Relaxed structures from a DFT study of Mg on Be's site in BeO (P63mc)

They can include metastable forms and reference structures, such as a clean host or a free molecule. Learned potentials proposed many of the starting structures, and made any amorphous part.

A periodic cell (Be111MgO112, charge -2), relaxed in r2SCAN:
224
Lattice="-1.3454 11.6517 -4.3705 -9.4179 6.991 4.3705 9.4179 -2.3303 8.741" pbc="T T T"
O -1.353 8.565 -2.709
O -2.697 10.882 -2.714
O 0.007 10.881 -2.714
O -4.033 13.202 -2.71
Be -1.348 10.104 -2.186
Be -2.701 12.424 -2.136
O 0 3.331 -0.565
O -1.374 5.492 -0.5
O -2.692 7.784 -0.528
O 0.002 7.805 -0.503
O -4.015 10.099 -0.528
O -1.342 10.112 -0.527
O 1.348 10.105 -0.527
O -5.346 12.432 -0.529
O -2.692 12.424 -0.496
O -6.692 14.776 -0.529
Mg -0.001 1.55 -0.073
Be -1.365 3.947 -0.005
Be -2.703 6.238 0.009
Be 0 6.242 -0.002
Be -4.039 8.551 -0.002
Be -1.346 8.557 0.006
Be 1.35 8.556 0.009
Be -5.407 10.862 -0.005
Be -2.693 10.872 0.015
Be 0.005 10.872 0.015
Be -6.7 13.216 -0.011
Be -4.034 13.202 0.017
Be -1.342 13.206 0.011
Be -8.083 15.502 -0.003
Be -9.363 17.821 -0.009
O -6.691 8.533 1.644
O -4.03 3.888 1.661
O -1.344 3.888 1.664
O 1.347 3.886 1.663
O -5.372 6.206 1.658
O -2.692 6.223 1.663
O 0.002 6.221 1.661
O 2.695 6.219 1.664
O -4.022 8.546 1.654
O -1.343 8.55 1.659
O 1.346 8.548 1.662
O 4.029 8.538 1.657
O -7.98 10.863 1.747
O -5.353 10.874 1.663
O -2.68 10.874 1.663
O -0.003 10.873 1.663
O 2.677 10.874 1.654
O -6.711 13.216 1.659
O -4.031 13.206 1.665
O -1.346 13.203 1.661
O -8.06 15.55 1.667
O -5.372 15.539 1.659
O 0.003 1.555 1.818
O -9.418 13.27 1.765
Be 1.36 0.772 2.233
Be -2.689 3.106 2.191
Be 0.001 3.121 2.232
Be 2.69 3.104 2.19
Be -4.029 5.436 2.196
Be -1.345 5.442 2.188
Be 1.348 5.44 2.189
Be 4.033 5.432 2.196
Be -5.361 7.761 2.186
Be -2.685 7.772 2.195
Be 0 7.771 2.194
Be 2.687 7.767 2.197
Be -6.692 10.084 2.19
Be -4.028 10.099 2.188
Be -1.344 10.097 2.2
Be 1.34 10.099 2.197
Be 4.019 10.094 2.183
Be -8.07 12.438 2.201
Be -5.384 12.423 2.185
Be -2.69 12.428 2.194
Be -0.003 12.427 2.198
Be -9.417 14.788 2.194
Be -6.725 14.761 2.185
Be -4.038 14.756 2.196
Be -8.061 17.09 2.188
O 4.02 0.777 3.843
O -2.678 3.107 3.846
O 2.676 3.102 3.845
O 5.345 3.112 3.842
O -6.677 5.413 3.843
O -4.011 5.439 3.844
O -1.343 5.435 3.835
O 1.344 5.433 3.835
O 4.018 5.428 3.845
O -7.872 7.661 3.779
O 5.338 7.732 3.839
O -5.316 7.761 3.841
O -2.672 7.769 3.841
O 0.001 7.764 3.838
O 2.675 7.76 3.841
O 6.526 9.99 3.778
O -4.029 10.096 3.838
O -1.346 10.098 3.841
O 1.329 10.096 3.84
O 3.977 10.088 3.833
O -5.379 12.423 3.844
O -2.692 12.428 3.838
O -0.003 12.426 3.842
O -4.044 14.744 3.842
O -6.721 14.77 3.845
O 1.356 0.77 3.874
O 0 3.123 3.874
O -6.708 10.081 3.866
O -8.043 12.481 3.869
Be 4.04 -0.771 4.372
Be 5.41 1.542 4.368
Be 2.698 1.551 4.387
Be -4.027 3.888 4.379
Be -1.347 3.89 4.389
Be 1.346 3.888 4.389
Be 4.024 3.876 4.379
Be -5.357 6.206 4.375
Be -2.677 6.219 4.386
Be 0.001 6.207 4.372
Be 2.682 6.212 4.386
Be 5.364 6.203 4.38
Be -6.654 8.519 4.372
Be -4.005 8.545 4.386
Be -1.338 8.544 4.393
Be 1.339 8.542 4.393
Be 4.011 8.537 4.38
Be 6.674 8.504 4.365
Be -8.052 10.936 4.365
Be -5.376 10.869 4.381
Be -2.694 10.876 4.374
Be -0.006 10.876 4.394
Be 2.669 10.876 4.373
Be 5.311 10.852 4.373
Be -6.713 13.225 4.38
Be -4.039 13.196 4.377
Be -1.345 13.198 4.386
Be 1.344 13.196 4.386
Be -5.381 15.54 4.374
Be -2.698 15.518 4.372
O 6.694 -0.786 6.015
O 2.681 1.552 6.034
O 5.353 1.555 6.034
O -1.347 3.877 6.034
O 1.346 3.875 6.034
O 4.027 3.882 6.029
O 6.712 3.898 6.029
O -5.37 6.22 6.029
O -2.68 6.208 6.026
O 0.001 6.179 5.997
O 2.683 6.203 6.024
O 5.371 6.218 6.032
O -6.721 8.539 6.032
O -1.342 8.543 6.019
O 1.346 8.541 6.019
O 4.037 8.55 6.02
O -4.032 8.553 6.025
O -5.387 10.875 6.03
O -2.715 10.889 5.998
O -0.001 10.877 6.018
O 2.711 10.886 6
O -4.047 13.2 6.024
O -1.354 13.202 6.023
O 1.357 13.196 6.022
O -2.7 15.509 6.011
Be 4.028 0.78 6.559
Be 6.69 0.765 6.563
Be 0 3.103 6.567
Be 2.692 3.104 6.567
Be 5.381 3.106 6.556
Be 8.07 3.117 6.573
Be -4.025 5.441 6.566
Be -1.341 5.436 6.574
Be 1.343 5.434 6.572
Be 4.029 5.438 6.568
Be 6.727 5.443 6.554
Be 0.002 7.739 6.564
Be -5.365 7.771 6.57
Be -2.674 7.775 6.613
Be 2.68 7.771 6.611
Be 5.37 7.77 6.567
Be -4.034 10.099 6.568
Be -1.362 10.11 6.562
Be 1.36 10.107 6.564
Be 4.031 10.095 6.568
Be -2.692 12.427 6.566
Be 0 12.416 6.616
Be 2.694 12.423 6.568
Be -4.047 14.745 6.561
Be -1.345 14.75 6.564
O 0.003 7.597 8.133
O -1.474 10.178 8.132
O 1.47 10.172 8.134
O 4.03 0.777 8.209
O 6.708 0.761 8.238
O 0 3.092 8.21
O 2.697 3.092 8.212
O 5.381 3.105 8.216
O -4.049 5.423 8.209
O -1.355 5.4 8.223
O 1.358 5.397 8.222
O 4.052 5.415 8.211
O -2.762 7.727 8.195
O 2.773 7.721 8.19
O -2.717 12.457 8.211
O 0 12.523 8.197
O -1.355 14.791 8.213
Be 1.353 3.865 8.744
Be 4.038 3.879 8.746
Be -2.695 6.246 8.732
Be 2.7 6.242 8.73
Be -2.718 10.892 8.731
Be -1.322 13.19 8.735
Be 5.377 1.552 8.752
Be 0.003 6.176 8.75
Be -0.979 8.757 8.894
Be 0.967 8.759 8.897
Be -0.003 10.429 8.903
O 1.354 3.855 10.384
O 0.001 6.209 10.471
O -1.441 8.534 10.49
Be 2.703 3.084 10.938
Be -1.402 5.412 10.902
Be 1.404 5.41 10.902
Be -0.001 7.877 10.904

A periodic cell (Be111MgO112, charge -1, atomic moments summing to 0.5 μB), relaxed in r2SCAN:
224
Lattice="-1.3454 11.6517 -4.3705 -9.4179 6.991 4.3705 9.4179 -2.3303 8.741" pbc="T T T"
O -1.348 8.539 -2.718
O -4.043 13.206 -2.719
O -2.72 10.857 -2.648
O 0.023 10.856 -2.648
Be -1.349 10.106 -2.173
Be -2.694 12.418 -2.133
O -0.003 3.272 -0.577
O -1.364 5.474 -0.531
O -2.696 7.776 -0.531
O 0 7.775 -0.529
O -4.051 10.091 -0.516
O -1.35 10.095 -0.509
O 1.352 10.089 -0.515
O -5.386 12.429 -0.529
O -2.712 12.422 -0.484
O -6.725 14.749 -0.529
Mg -0.003 1.446 -0.018
Be -1.355 3.924 -0.004
Be -2.703 6.229 0.003
Be -0.002 6.227 0
Be -4.04 8.545 0.003
Be -1.347 8.547 0.004
Be 1.349 8.545 0.006
Be -5.384 10.876 0.002
Be -2.701 10.869 0.013
Be 0.002 10.867 0.013
Be 2.686 10.873 0.003
Be -6.73 13.204 0.002
Be -4.045 13.206 0.014
Be -8.081 15.543 0.001
Be -5.387 15.534 -0.002
Be -9.58 17.942 0.041
O -6.69 8.565 1.606
O -8.063 10.884 1.641
O -4.042 3.884 1.655
O -1.35 3.895 1.659
O 1.345 3.895 1.659
O -5.385 6.215 1.656
O -2.696 6.219 1.656
O -0.002 6.217 1.655
O 2.693 6.219 1.658
O -4.026 8.546 1.652
O -1.343 8.543 1.657
O 1.345 8.543 1.659
O 4.035 8.548 1.655
O -5.377 10.883 1.654
O -2.694 10.87 1.664
O -0.006 10.868 1.664
O 2.675 10.879 1.652
O -9.421 13.201 1.657
O -6.726 13.206 1.654
O -4.043 13.21 1.662
O -1.349 13.206 1.661
O -8.07 15.525 1.661
O -5.384 15.536 1.65
O -0.003 1.596 1.882
Be 1.341 0.765 2.238
Be -2.691 3.105 2.185
Be -0.003 3.135 2.249
Be 2.684 3.103 2.184
Be -4.043 5.437 2.193
Be -1.352 5.442 2.189
Be 1.347 5.443 2.19
Be 4.037 5.437 2.193
Be -5.368 7.769 2.187
Be -2.687 7.77 2.19
Be 0.001 7.768 2.189
Be 2.695 7.771 2.195
Be -6.721 10.102 2.181
Be -4.037 10.098 2.19
Be -1.349 10.096 2.191
Be 1.338 10.098 2.191
Be 4.017 10.101 2.188
Be -8.07 12.436 2.188
Be -5.383 12.431 2.192
Be -2.695 12.428 2.185
Be -0.003 12.427 2.185
Be -9.421 14.763 2.185
Be -6.729 14.76 2.187
Be -4.043 14.762 2.191
Be -8.068 17.081 2.194
O -7.802 7.721 3.702
O 4.034 0.774 3.839
O -2.69 3.107 3.843
O 2.684 3.105 3.842
O 5.373 3.098 3.838
O -6.718 5.409 3.848
O -4.03 5.433 3.84
O -1.348 5.444 3.842
O 1.345 5.444 3.843
O 4.028 5.429 3.841
O 5.367 7.74 3.846
O -5.306 7.77 3.836
O -2.67 7.77 3.84
O 0.002 7.767 3.839
O 2.682 7.765 3.841
O -6.715 10.116 3.835
O -4.032 10.102 3.84
O -1.351 10.098 3.842
O 1.321 10.098 3.841
O 3.954 10.102 3.837
O -5.378 12.435 3.842
O -2.697 12.425 3.832
O -0.002 12.425 3.832
O -8.057 12.465 3.839
O -6.721 14.765 3.841
O -4.042 14.758 3.834
O 1.36 0.769 3.887
O -0.003 3.143 3.893
Be -6.646 8.539 4.35
Be -0.003 1.558 4.374
Be 2.692 1.552 4.384
Be 5.375 1.551 4.37
Be -1.353 3.895 4.389
Be 1.348 3.895 4.389
Be 4.032 3.883 4.369
Be -5.401 6.205 4.366
Be -2.694 6.216 4.372
Be -0.001 6.216 4.374
Be 2.693 6.217 4.373
Be 5.385 6.223 4.37
Be -4.008 8.545 4.374
Be -1.337 8.545 4.375
Be 1.345 8.544 4.373
Be 4.051 8.537 4.366
Be 6.885 8.623 4.412
Be -8.069 10.916 4.367
Be -5.379 10.882 4.373
Be -2.694 10.876 4.374
Be -0.011 10.875 4.375
Be 2.656 10.876 4.378
Be 5.294 10.87 4.351
Be -6.719 13.219 4.377
Be -4.035 13.208 4.378
Be -1.349 13.196 4.361
Be 1.337 13.208 4.379
Be -5.379 15.54 4.377
Be -2.693 15.528 4.364
O 6.684 -0.756 5.976
O 2.69 1.556 6.032
O 5.37 1.559 6.022
O -1.354 3.891 6.035
O 1.349 3.89 6.035
O 4.032 3.882 6.02
O 6.72 3.882 6.024
O -5.379 6.213 6.025
O -2.692 6.216 6.024
O -0.002 6.215 6.025
O 2.688 6.214 6.025
O 5.375 6.206 6.028
O -6.728 8.543 6.022
O -4.034 8.545 6.025
O -1.344 8.543 6.025
O 1.34 8.543 6.024
O 4.028 8.545 6.025
O -5.383 10.874 6.024
O -2.696 10.866 6.022
O -0.004 10.866 6.023
O 2.679 10.875 6.03
O -4.038 13.198 6.024
O -1.349 13.172 5.992
O 1.34 13.198 6.025
O -2.697 15.515 5.989
Be -1.349 14.727 6.53
Be 4.03 0.778 6.562
Be 6.715 0.78 6.551
Be -0.003 3.107 6.554
Be 2.692 3.107 6.561
Be 5.375 3.11 6.559
Be 8.064 3.114 6.558
Be -4.043 5.438 6.551
Be -1.348 5.442 6.563
Be 1.344 5.441 6.564
Be 4.037 5.434 6.553
Be 6.724 5.442 6.554
Be -5.386 7.764 6.554
Be -2.693 7.771 6.555
Be -0.001 7.766 6.562
Be 2.691 7.772 6.551
Be 5.37 7.762 6.562
Be -4.041 10.095 6.558
Be -1.349 10.096 6.559
Be 1.34 10.096 6.561
Be 4.034 10.096 6.556
Be -2.693 12.421 6.558
Be -0.004 12.42 6.559
Be 2.684 12.429 6.564
Be -4.028 14.756 6.59
O 7.796 -1.598 8.072
O -1.348 14.627 8.128
O 4.023 0.781 8.212
O 6.708 0.796 8.205
O -0.003 3.102 8.195
O 2.689 3.105 8.204
O 5.372 3.114 8.211
O -4.043 5.436 8.199
O -1.347 5.442 8.211
O 1.342 5.441 8.211
O 4.037 5.432 8.2
O -2.696 7.772 8.197
O -0.002 7.764 8.214
O 2.691 7.772 8.197
O -1.349 10.089 8.208
O 1.344 10.089 8.209
O -2.704 12.393 8.207
O 0.007 12.393 8.208
Be 5.37 1.561 8.745
Be 1.343 3.876 8.736
Be 4.027 3.885 8.748
Be -2.707 6.221 8.725
Be 2.702 6.221 8.725
Be -1.352 8.542 8.739
Be 1.35 8.542 8.739
Be -2.7 10.864 8.743
Be 0.001 10.863 8.744
Be -1.348 13.165 8.727
Be -0.002 6.213 8.763
O 1.345 3.863 10.36
O -0.003 6.214 10.427
O -1.361 8.553 10.381
Be -1.417 5.417 10.883
Be 1.411 5.416 10.883
Be -0.003 7.803 10.921
Be 2.677 3.104 10.961

A periodic cell (Be111MgO112, charge -2), relaxed in r2SCAN:
224
Lattice="-1.3454 11.6517 -4.3705 -9.4179 6.991 4.3705 9.4179 -2.3303 8.741" pbc="T T T"
O -1.348 8.529 -2.695
O -2.708 10.867 -2.686
O 0.013 10.866 -2.685
O -4.066 13.216 -2.69
Be -1.348 10.094 -2.19
Be -2.71 12.425 -2.154
O -0.001 3.282 -0.599
O -1.362 5.481 -0.535
O -2.696 7.779 -0.529
O 0.002 7.778 -0.53
O -4.044 10.097 -0.526
O -1.347 10.101 -0.525
O 1.349 10.096 -0.527
O -5.387 12.425 -0.528
O -2.705 12.424 -0.504
O -6.711 14.746 -0.533
Mg 0 1.439 -0.118
Be -1.354 3.921 -0.02
Be -2.7 6.23 0.002
Be 0.001 6.226 -0.005
Be -4.046 8.545 0.008
Be 1.349 8.548 0.002
Be -1.348 8.55 -0.001
Be -5.389 10.872 0.01
Be -2.697 10.872 0.009
Be 0.002 10.872 0.008
Be -6.725 13.204 0.002
Be -4.042 13.205 0.007
Be -8.064 15.515 -0.004
Be -9.355 17.828 0.013
O -1.343 3.883 1.65
O 4.007 8.542 1.65
O -6.652 8.59 1.627
O -4.011 8.551 1.65
O -8.042 10.932 1.629
O 2.663 10.88 1.648
O -4.037 13.211 1.65
O -1.347 13.206 1.649
O -5.38 15.543 1.645
O -4.035 3.886 1.652
O 1.344 3.882 1.65
O -5.353 6.211 1.651
O -2.682 6.218 1.654
O 0 6.216 1.65
O 2.687 6.213 1.653
O -1.34 8.548 1.65
O 1.337 8.546 1.651
O -5.366 10.894 1.654
O -2.688 10.877 1.655
O -0.008 10.876 1.654
O -9.417 13.217 1.653
O -6.716 13.225 1.652
O -8.068 15.535 1.658
O 0 1.543 1.798
Be 1.364 0.772 2.217
Be -2.694 3.108 2.186
Be 0 3.103 2.207
Be 2.693 3.104 2.187
Be -4.03 5.441 2.183
Be -1.343 5.434 2.18
Be 1.346 5.434 2.18
Be 4.036 5.428 2.183
Be -5.397 7.783 2.179
Be -2.686 7.773 2.183
Be 0 7.77 2.183
Be 2.685 7.771 2.184
Be -6.727 10.075 2.172
Be -4.036 10.099 2.186
Be -1.348 10.103 2.188
Be 1.338 10.104 2.186
Be 4.05 10.114 2.178
Be -5.378 12.432 2.187
Be -2.69 12.434 2.192
Be -0.003 12.434 2.192
Be -8.059 12.45 2.18
Be -9.418 14.763 2.187
Be -6.721 14.769 2.187
Be -4.038 14.762 2.184
Be -8.063 17.089 2.193
O 4.045 0.775 3.844
O -2.684 3.109 3.842
O 2.686 3.106 3.842
O 5.376 3.103 3.837
O -6.68 5.383 3.84
O -4.013 5.431 3.835
O -1.338 5.437 3.832
O 1.342 5.434 3.831
O 4.02 5.419 3.836
O 5.334 7.712 3.838
O -5.28 7.766 3.841
O -2.659 7.768 3.833
O 0.002 7.765 3.832
O 2.672 7.758 3.833
O -6.714 10.111 3.841
O -4.028 10.104 3.838
O -1.35 10.103 3.835
O 1.314 10.098 3.834
O 3.935 10.095 3.839
O -5.381 12.434 3.835
O -2.697 12.43 3.829
O 0.002 12.43 3.829
O -8.055 12.471 3.835
O -6.725 14.769 3.836
O -4.055 14.752 3.811
O 1.358 0.77 3.866
O 0 3.12 3.858
O -7.756 7.666 3.873
O 6.411 9.997 3.872
Be 4.044 -0.778 4.379
Be 0 1.554 4.372
Be 2.697 1.551 4.378
Be 5.39 1.551 4.379
Be -4.031 3.884 4.368
Be -1.344 3.888 4.38
Be 1.345 3.886 4.381
Be 4.032 3.878 4.372
Be -5.362 6.213 4.36
Be -2.679 6.216 4.369
Be 0.002 6.213 4.371
Be 2.686 6.21 4.368
Be 5.37 6.192 4.367
Be -6.611 8.541 4.376
Be -3.993 8.547 4.371
Be 1.342 8.547 4.366
Be 4.018 8.542 4.36
Be 6.662 8.507 4.383
Be -1.335 8.551 4.368
Be -8.065 10.91 4.351
Be -5.379 10.881 4.367
Be -2.692 10.887 4.377
Be -0.012 10.886 4.377
Be 2.649 10.876 4.37
Be 5.265 10.872 4.375
Be -6.717 13.22 4.372
Be -4.033 13.208 4.373
Be -1.347 13.218 4.424
Be -5.376 15.543 4.375
Be -2.7 15.526 4.369
O -2.793 15.461 5.949
O 6.649 -0.73 5.997
O 2.689 1.555 6.02
O 5.364 1.574 6.023
O -1.346 3.888 6.021
O 1.347 3.887 6.021
O 4.032 3.888 6.017
O 6.713 3.899 6.022
O -5.373 6.215 6.022
O -2.686 6.219 6.015
O 0.001 6.218 6.013
O 2.689 6.214 6.015
O 5.372 6.212 6.027
O -4.023 8.543 6.025
O -1.343 8.549 6.009
O 1.35 8.547 6.008
O 4.03 8.543 6.021
O -5.384 10.869 6.022
O -2.704 10.857 6.021
O 0.004 10.855 6.02
O 2.683 10.871 6.025
O -1.347 13.107 6.004
O -4.058 13.178 6.016
O 1.363 13.179 6.017
O -6.697 8.552 6.052
Be 6.725 0.755 6.541
Be 8.058 3.129 6.55
Be 0.002 7.781 6.542
Be -1.349 10.107 6.55
Be -2.667 12.444 6.545
Be -0.027 12.443 6.545
Be -4.059 14.739 6.542
Be 4.035 0.777 6.556
Be 0.001 3.106 6.567
Be 2.693 3.106 6.555
Be 5.376 3.111 6.556
Be -4.028 5.442 6.56
Be -1.344 5.441 6.569
Be 1.345 5.44 6.568
Be 4.029 5.437 6.563
Be 6.719 5.443 6.56
Be -5.367 7.767 6.566
Be -2.682 7.77 6.56
Be 2.687 7.766 6.556
Be 5.37 7.764 6.564
Be -4.034 10.096 6.556
Be 1.339 10.101 6.554
Be 4.025 10.096 6.563
Be 2.689 12.422 6.554
Be -1.345 15.227 6.744
O 4.03 0.779 8.207
O 6.713 0.791 8.212
O -0.001 3.106 8.192
O 2.708 3.1 8.182
O 5.38 3.117 8.207
O -4.039 5.437 8.199
O -1.345 5.444 8.194
O 1.345 5.443 8.194
O 4.038 5.435 8.202
O -2.687 7.778 8.196
O 0.001 7.81 8.161
O 2.69 7.777 8.194
O -1.35 10.111 8.199
O 1.35 10.108 8.201
O -2.703 12.414 8.213
O 0.008 12.414 8.214
O -1.347 14.706 8.319
Be 2.686 1.556 8.743
Be 5.377 1.562 8.736
Be 1.354 3.874 8.739
Be 4.031 3.889 8.745
Be 0 6.256 8.729
Be -1.35 8.558 8.731
Be 1.351 8.555 8.731
Be -2.697 10.878 8.737
Be 0.001 10.878 8.736
Be -1.347 13.183 8.742
Be -2.681 6.215 8.784
Be 2.681 6.214 8.783
O 1.447 3.808 10.319
O 0 6.407 10.293
O -1.375 8.602 10.37
Be 2.713 3.088 10.913
Be 0 7.862 10.872
Be -1.03 5.236 11.053
Be 1.034 5.236 11.052

A periodic cell (Be51MgO52, charge -2), relaxed in r2SCAN:
104
Lattice="6.7271 6.991 0 -2.6908 9.3213 0 4.0363 2.3303 8.741" pbc="T T T"
Be -0.029 6.228 0.015
Be 2.66 6.226 0.011
Be 5.299 6.178 0.018
Be -1.335 8.515 0.049
Be 1.314 8.541 0.011
Be 3.96 8.535 0.011
Be 2.695 10.875 0.02
Be 5.35 10.949 0.049
Be 3.991 13.229 0.033
Be 1.289 13.178 0.063
O 1.321 4.038 1.56
O -1.382 8.472 1.634
O 0.105 10.789 1.559
O 5.291 10.934 1.634
O 4.04 3.897 1.661
O -0.034 6.232 1.655
O 2.671 6.241 1.662
O 5.324 6.202 1.668
O 1.323 8.522 1.658
O 3.975 8.55 1.663
O 2.681 10.873 1.661
O 3.992 13.214 1.667
O 6.567 8.481 1.79
Be 3.995 5.394 2.191
Be 1.31 5.468 2.17
Be 5.3 7.744 2.229
Be -0.068 7.79 2.178
Be 2.654 7.773 2.192
Be 1.346 10.082 2.169
Be 4.049 10.124 2.176
Be 2.633 12.44 2.188
Be 5.351 12.414 2.18
Be 4.023 14.782 2.178
Be 2.332 2.912 2.337
Be 1.338 1.242 2.401
Be 7.118 9.891 2.407
O 1.322 5.439 3.835
O -0.029 7.757 3.848
O 2.647 7.774 3.847
O 1.308 10.097 3.836
O 3.995 10.099 3.845
O 5.352 12.44 3.849
O 4.002 14.76 3.849
O 4.015 5.449 3.867
O 5.318 7.766 3.885
O 2.676 12.433 3.866
O 2.752 3.157 3.997
O 8.034 7.705 3.969
O 6.643 10.137 3.968
Be 1.328 3.867 4.386
Be 4.047 3.909 4.423
Be 2.657 6.215 4.371
Be 5.358 6.226 4.378
Be 1.297 8.553 4.373
Be 3.992 8.553 4.383
Be 6.696 8.554 4.4
Be -0.051 10.892 4.384
Be 2.65 10.871 4.361
Be 5.326 10.89 4.384
Be 4.018 13.214 4.358
Be 6.708 13.199 4.364
Be 5.351 15.512 4.389
O 2.654 6.236 6.015
O 5.371 6.231 6.017
O 3.996 8.549 6.031
O 9.385 8.526 6.044
O 1.302 8.551 6.029
O 2.653 10.859 6.009
O 5.327 10.89 6.047
O 8.03 10.896 6.044
O 4.028 13.211 6.005
O 6.709 13.209 6.02
O 4.033 3.9 6.127
O 6.698 8.551 6.056
O 5.352 15.508 6.051
Be 4.014 5.506 6.556
Be 8.037 7.747 6.572
Be 2.647 7.788 6.57
Be 5.358 7.789 6.561
Be 1.306 10.104 6.573
Be 4 10.099 6.57
Be 6.686 10.108 6.561
Be 9.344 10.074 6.55
Be 2.722 12.399 6.554
Be 5.371 12.434 6.559
Be 8.049 12.436 6.566
Be 4.009 14.752 6.573
Be 6.693 14.755 6.582
O 4.001 5.665 8.143
O 2.855 12.317 8.142
O 6.682 5.421 8.201
O 8.01 7.727 8.221
O 2.637 7.827 8.207
O 5.364 7.83 8.185
O 9.207 9.995 8.158
O 4.026 10.078 8.203
O 6.668 10.104 8.21
O 5.431 12.416 8.183
O 8.07 12.429 8.207
O 6.702 14.755 8.224
O 8.026 17.105 8.215
Mg 4.019 3.892 8.693
Be 5.361 6.302 8.732
Be 4.092 13.168 8.732
